Relaxed structures: Zr5Se4

Films of Zr5Se4 with (001) faces were cut to different thicknesses. Each has the bulk's composition, and bare surfaces. The in-plane lattice was held at the bulk's, and all atoms relaxed.

The (001) surface of Zr5Se4 (I4/m), 3.6 Å film, relaxed in r2SCAN:
18
Lattice="10.4543 0 0 0 10.4543 0 0 0 14.8052" pbc="T T F"
Zr 5.227 5.227 6.036
Se 4.117 2.431 6.063
Se 8.023 4.117 6.063
Se 2.431 6.338 6.063
Se 6.338 8.023 6.063
Zr 2.155 0.92 7.173
Zr 9.535 2.155 7.173
Zr 0.92 8.3 7.173
Zr 8.3 9.535 7.173
Zr 6.147 3.073 7.632
Zr 3.073 4.308 7.632
Zr 7.382 6.147 7.632
Zr 4.308 7.382 7.632
Se 7.658 1.11 8.742
Se 1.11 2.796 8.742
Se 9.344 7.658 8.742
Se 2.796 9.344 8.742
Zr 0 0 8.769

The (001) surface of Zr5Se4 (I4/m), 3.6 Å film, relaxed in PBEsol:
18
Lattice="10.3356 0 0 0 10.3356 0 0 0 14.8052" pbc="T T F"
Zr 5.168 5.168 6.022
Se 4.08 2.409 6.072
Se 7.926 4.08 6.072
Se 2.409 6.256 6.072
Se 6.256 7.926 6.072
Zr 2.13 0.919 7.165
Zr 9.417 2.13 7.165
Zr 0.919 8.206 7.165
Zr 8.206 9.417 7.165
Zr 6.087 3.038 7.64
Zr 3.038 4.249 7.64
Zr 7.297 6.087 7.64
Zr 4.249 7.297 7.64
Se 7.577 1.088 8.733
Se 1.088 2.758 8.733
Se 9.248 7.577 8.733
Se 2.758 9.248 8.733
Zr 0 0 8.783

The (001) surface of Zr5Se4 (I4/m), 5.4 Å film, relaxed in r2SCAN:
27
Lattice="10.4543 0 0 0 10.4543 0 0 0 16.6103" pbc="T T F"
Se 4.229 2.686 6.418
Se 7.768 4.229 6.418
Se 2.686 6.225 6.418
Se 6.225 7.768 6.418
Zr 1.904 1.323 6.605
Zr 9.132 1.904 6.605
Zr 1.323 8.55 6.605
Zr 8.55 9.132 6.605
Zr 5.227 5.227 6.701
Zr 0 0 8.305
Se 7.553 0.461 8.305
Se 0.461 2.901 8.305
Zr 6.308 2.858 8.305
Zr 2.858 4.147 8.305
Zr 7.596 6.308 8.305
Zr 4.147 7.596 8.305
Se 9.994 7.553 8.305
Se 2.901 9.994 8.305
Zr 5.227 5.227 9.909
Zr 1.904 1.323 10.006
Zr 9.132 1.904 10.006
Zr 1.323 8.55 10.006
Zr 8.55 9.132 10.006
Se 4.229 2.686 10.193
Se 7.768 4.229 10.193
Se 2.686 6.225 10.193
Se 6.225 7.768 10.193

The (001) surface of Zr5Se4 (I4/m), 5.4 Å film, relaxed in PBEsol:
27
Lattice="10.3356 0 0 0 10.3356 0 0 0 16.6103" pbc="T T F"
Se 4.205 2.64 6.435
Se 7.696 4.205 6.435
Se 2.64 6.131 6.435
Se 6.131 7.696 6.435
Zr 1.882 1.331 6.635
Zr 9.005 1.882 6.635
Zr 1.331 8.453 6.635
Zr 8.453 9.005 6.635
Zr 5.168 5.168 6.693
Zr 0 0 8.305
Se 7.444 0.438 8.305
Zr 6.26 2.842 8.305
Se 0.438 2.891 8.305
Zr 2.842 4.076 8.305
Zr 7.493 6.26 8.305
Se 9.898 7.444 8.305
Zr 4.076 7.493 8.305
Se 2.891 9.898 8.305
Zr 5.168 5.168 9.917
Zr 1.882 1.331 9.975
Zr 9.005 1.882 9.975
Zr 1.331 8.453 9.975
Zr 8.453 9.005 9.975
Se 4.205 2.64 10.175
Se 7.696 4.205 10.175
Se 2.64 6.131 10.175
Se 6.131 7.696 10.175

The (001) surface of Zr5Se4 (I4/m), 7.2 Å film, relaxed in r2SCAN:
36
Lattice="10.4543 0 0 0 10.4543 0 0 0 18.4155" pbc="T T F"
Se 4.475 2.583 6.345
Se 7.871 4.475 6.345
Se 2.583 5.979 6.345
Se 5.979 7.871 6.345
Zr 5.227 5.227 6.444
Zr 2.1 1.3 6.689
Zr 9.155 2.1 6.689
Zr 1.3 8.355 6.689
Zr 8.355 9.155 6.689
Zr 0 0 8.348
Se 7.577 0.604 8.289
Se 0.604 2.878 8.289
Zr 6.56 3.145 8.348
Zr 3.145 3.894 8.348
Zr 7.31 6.56 8.348
Zr 3.894 7.31 8.348
Se 9.85 7.577 8.289
Se 2.878 9.85 8.289
Zr 2.083 1.333 10.067
Zr 9.121 2.083 10.067
Se 4.623 2.349 10.126
Se 8.105 4.623 10.126
Zr 5.227 5.227 10.067
Se 2.349 5.832 10.126
Se 5.832 8.105 10.126
Zr 1.333 8.372 10.067
Zr 8.372 9.121 10.067
Zr 6.527 3.128 11.726
Zr 3.128 3.928 11.726
Zr 7.327 6.527 11.726
Zr 3.928 7.327 11.726
Zr 0 0 11.972
Se 7.81 0.752 12.071
Se 0.752 2.644 12.071
Se 9.703 7.81 12.071
Se 2.644 9.703 12.071

The (001) surface of Zr5Se4 (I4/m), 7.2 Å film, relaxed in PBEsol:
36
Lattice="10.3356 0 0 0 10.3356 0 0 0 18.4155" pbc="T T F"
Se 4.449 2.535 6.401
Se 7.801 4.449 6.401
Zr 5.168 5.168 6.444
Se 2.535 5.887 6.401
Se 5.887 7.801 6.401
Zr 2.065 1.288 6.708
Zr 9.047 2.065 6.708
Zr 1.288 8.27 6.708
Zr 8.27 9.047 6.708
Zr 0 0 8.348
Se 7.483 0.602 8.301
Se 0.602 2.853 8.301
Se 9.733 7.483 8.301
Se 2.853 9.733 8.301
Zr 6.477 3.114 8.355
Zr 3.114 3.858 8.355
Zr 7.222 6.477 8.355
Zr 3.858 7.222 8.355
Zr 2.054 1.31 10.061
Zr 9.026 2.054 10.061
Se 4.565 2.315 10.114
Se 8.021 4.565 10.114
Zr 5.168 5.168 10.067
Se 2.315 5.77 10.114
Se 5.77 8.021 10.114
Zr 1.31 8.281 10.061
Zr 8.281 9.026 10.061
Zr 6.456 3.102 11.707
Zr 3.102 3.879 11.707
Zr 7.233 6.456 11.707
Zr 3.879 7.233 11.707
Zr 0 0 11.971
Se 7.703 0.719 12.015
Se 0.719 2.633 12.015
Se 9.616 7.703 12.015
Se 2.633 9.616 12.015
